Relaxed structures: HfTiN2

In HfTiN2, one Ti atom in 8 was replaced by Ge, Sn or W. All runs used one cell of 32 atoms, in which the atoms and the lattice relaxed.

HfTiN2 (Pmmn), relaxed in r2SCAN (VASP):
{"group": "Pmmn", "origin": 2, "cell": {"a": 3.118, "b": 4.39, "c": 6.21}, "sites": [["Hf", "2a", 0.25, 0.25, 0.8648], ["N", "2b", 0.25, 0.75, 0.3797], ["N", "2b", 0.25, 0.75, 0.8737], ["Ti", "2a", 0.25, 0.25, 0.3845]]}

Ge substituting for Ti in HfTiN2 (Pmmn), 1 in 8, relaxed in r2SCAN (VASP):
{"group": "Fmm2", "cell": {"a": 8.829, "b": 12.524, "c": 12.454}, "sites": [["Ge", "4a", 0, 0, 0.3016], ["Hf", "4a", 0, 0, 0.0624], ["Hf", "4a", 0, 0, 0.5675], ["Hf", "8c", 0, 0.2493, 0.0683], ["Hf", "16e", 0.2495, 0.1261, 0.9335], ["N", "8b", 0.25, 0.25, 0.0632], ["N", "8b", 0.25, 0.25, 0.3103], ["N", "8c", 0, 0.1233, 0.1907], ["N", "8c", 0, 0.1246, 0.9364], ["N", "8c", 0, 0.1247, 0.6897], ["N", "8c", 0, 0.129, 0.4405], ["N", "8d", 0.2495, 0, 0.8096], ["N", "8d", 0.2496, 0, 0.5633], ["Ti", "4a", 0, 0, 0.8069], ["Ti", "8c", 0, 0.2449, 0.8109], ["Ti", "16e", 0.2409, 0.1285, 0.6904]]}

Ge substituting for Ti in HfTiN2 (Pmmn), 1 in 8, relaxed in PBEsol (VASP):
{"group": "Fmm2", "cell": {"a": 8.785, "b": 12.423, "c": 12.352}, "sites": [["Ge", "4a", 0, 0, 0.3052], ["Hf", "4a", 0, 0, 0.063], ["Hf", "4a", 0, 0, 0.568], ["Hf", "8c", 0, 0.2493, 0.0672], ["Hf", "16e", 0.2486, 0.1261, 0.9342], ["N", "8b", 0.25, 0.25, 0.0644], ["N", "8b", 0.25, 0.25, 0.309], ["N", "8c", 0, 0.1243, 0.1922], ["N", "8c", 0, 0.1246, 0.9353], ["N", "8c", 0, 0.1249, 0.691], ["N", "8c", 0, 0.1271, 0.4376], ["N", "8d", 0.2492, 0, 0.3084], ["N", "8d", 0.2497, 0, 0.5646], ["Ti", "4a", 0, 0, 0.8086], ["Ti", "8c", 0, 0.2453, 0.8107], ["Ti", "16e", 0.2417, 0.1282, 0.6894]]}

Sn substituting for Ti in HfTiN2 (Pmmn), 1 in 8, relaxed in r2SCAN (VASP):
{"group": "Fmm2", "cell": {"a": 8.858, "b": 12.543, "c": 12.457}, "sites": [["Hf", "4a", 0, 0, 0.0612], ["Hf", "4a", 0, 0, 0.5712], ["Hf", "8c", 0, 0.25, 0.5669], ["Hf", "16e", 0.2459, 0.1273, 0.9354], ["N", "8b", 0.25, 0.25, 0.0632], ["N", "8b", 0.25, 0.25, 0.3105], ["N", "8c", 0, 0.1239, 0.4362], ["N", "8c", 0, 0.1244, 0.69], ["N", "8c", 0, 0.1249, 0.9367], ["N", "8c", 0, 0.1259, 0.1901], ["N", "8d", 0.2484, 0, 0.3102], ["N", "8d", 0.2496, 0, 0.564], ["Sn", "4a", 0, 0, 0.3084], ["Ti", "4a", 0, 0, 0.8099], ["Ti", "8c", 0, 0.2419, 0.8096], ["Ti", "16e", 0.2392, 0.1314, 0.6883]]}

Sn substituting for Ti in HfTiN2 (Pmmn), 1 in 8, relaxed in PBEsol (VASP):
{"group": "Fmm2", "cell": {"a": 8.816, "b": 12.455, "c": 12.376}, "sites": [["Hf", "4a", 0, 0, 0.0612], ["Hf", "4a", 0, 0, 0.5708], ["Hf", "8c", 0, 0.2498, 0.0663], ["Hf", "16e", 0.2461, 0.1272, 0.9357], ["N", "8b", 0.25, 0.25, 0.0644], ["N", "8b", 0.25, 0.25, 0.3091], ["N", "8c", 0, 0.1247, 0.6911], ["N", "8c", 0, 0.1248, 0.4359], ["N", "8c", 0, 0.1248, 0.9356], ["N", "8c", 0, 0.1268, 0.1906], ["N", "8d", 0.2496, 0, 0.8089], ["N", "8d", 0.2497, 0, 0.5651], ["Sn", "4a", 0, 0, 0.3084], ["Ti", "4a", 0, 0, 0.8105], ["Ti", "8c", 0, 0.2423, 0.8101], ["Ti", "16e", 0.239, 0.1305, 0.6879]]}

W substituting for Ti in HfTiN2 (Pmmn), 1 in 8, relaxed in r2SCAN (VASP):
{"group": "Fmm2", "cell": {"a": 8.8, "b": 12.482, "c": 12.404}, "sites": [["Hf", "4a", 0, 0, 0.0706], ["Hf", "4a", 0, 0, 0.5662], ["Hf", "8c", 0, 0.25, 0.5668], ["Hf", "16e", 0.2484, 0.1247, 0.4318], ["N", "8b", 0.25, 0.25, 0.063], ["N", "8b", 0.25, 0.25, 0.3102], ["N", "8c", 0, 0.124, 0.9373], ["N", "8c", 0, 0.1249, 0.6895], ["N", "8c", 0, 0.1268, 0.1896], ["N", "8c", 0, 0.1287, 0.4389], ["N", "8d", 0.2452, 0, 0.8083], ["N", "8d", 0.2491, 0, 0.0632], ["Ti", "4a", 0, 0, 0.8059], ["Ti", "8c", 0, 0.2498, 0.8076], ["Ti", "16e", 0.2429, 0.1267, 0.6918], ["W", "4a", 0, 0, 0.3141]]}

W substituting for Ti in HfTiN2 (Pmmn), 1 in 8, relaxed in PBEsol (VASP):
{"group": "Fmm2", "cell": {"a": 8.754, "b": 12.385, "c": 12.319}, "sites": [["Hf", "4a", 0, 0, 0.069], ["Hf", "4a", 0, 0, 0.5669], ["Hf", "8c", 0, 0.25, 0.0666], ["Hf", "16e", 0.2492, 0.125, 0.4326], ["N", "8b", 0.25, 0.25, 0.0642], ["N", "8b", 0.25, 0.25, 0.3089], ["N", "8c", 0, 0.1243, 0.936], ["N", "8c", 0, 0.125, 0.691], ["N", "8c", 0, 0.1268, 0.1906], ["N", "8c", 0, 0.1276, 0.4372], ["N", "8d", 0.2466, 0, 0.8075], ["N", "8d", 0.2494, 0, 0.0644], ["Ti", "4a", 0, 0, 0.8076], ["Ti", "8c", 0, 0.2494, 0.8085], ["Ti", "16e", 0.245, 0.1263, 0.6911], ["W", "4a", 0, 0, 0.3118]]}
